Ta3NbAu (Cm)

This crystal was built from Ta4Au (I4/m) by replacing 25% of the Ta by Nb in an ordered pattern.

We optimised the atoms and lattice with plane-wave r2SCAN, keeping the symmetry. For comparison we relaxed it with PBEsol and the machine-learned potential MACE-MPA-0.

Computing times, on virtual CPUs of a shared AMD EPYC server
Method | k-points | One run
r2SCAN | 12×12×12 | 3.1 min on 2 CPUs
PBEsol | 12×12×12 | 3.4 min on 1 CPU
MACE-MPA-0 | n/a | under 1 s on 1 CPU
One run is the wall time to compute the 5-atom cell from scratch, at fixed geometry with those k-points, plus any analysis of its bands, orbitals and charges, which differs between methods.

The density of states is a broadened average over interpolated bands, and can be 20% or more from the value at the Fermi level itself.

data_Ta3NbAu
_symmetry_space_group_name_H-M 'Cm'
_symmetry_Int_Tables_number 8
_cell_length_a 10.107
_cell_length_b 3.484
_cell_length_c 7.136
_cell_angle_alpha 90
_cell_angle_beta 134.67
_cell_angle_gamma 90
loop_
_atom_site_label
_atom_site_fract_x
_atom_site_fract_y
_atom_site_fract_z
Nb1 0.193 0 0.7955
Ta1 0.8049 0 0.2015
Ta2 0.6033 0 0.4113
Ta3 0.398 0 0.5902
Au1 0.0007 0 0.0015

Property | r2SCAN | PBEsol | MACE-MPA-0
Formation energy (eV/atom) | −0.029 | −0.031 | −0.003
Volume per atom (Å³) | 17.87 | 17.51 | 17.98
Bulk modulus (GPa) | n/a | 204 | 182
Density of states within 0.4 eV of E_F (states/eV per atom) | 0.84 | 0.89 | n/a
Shear modulus (GPa) | n/a | 65 | 50
Debye temperature from elasticity (K) | n/a | 261 | 231

It has no band gap in r2SCAN.

At 0 K, r2SCAN finds no imaginary vibration at the zone centre.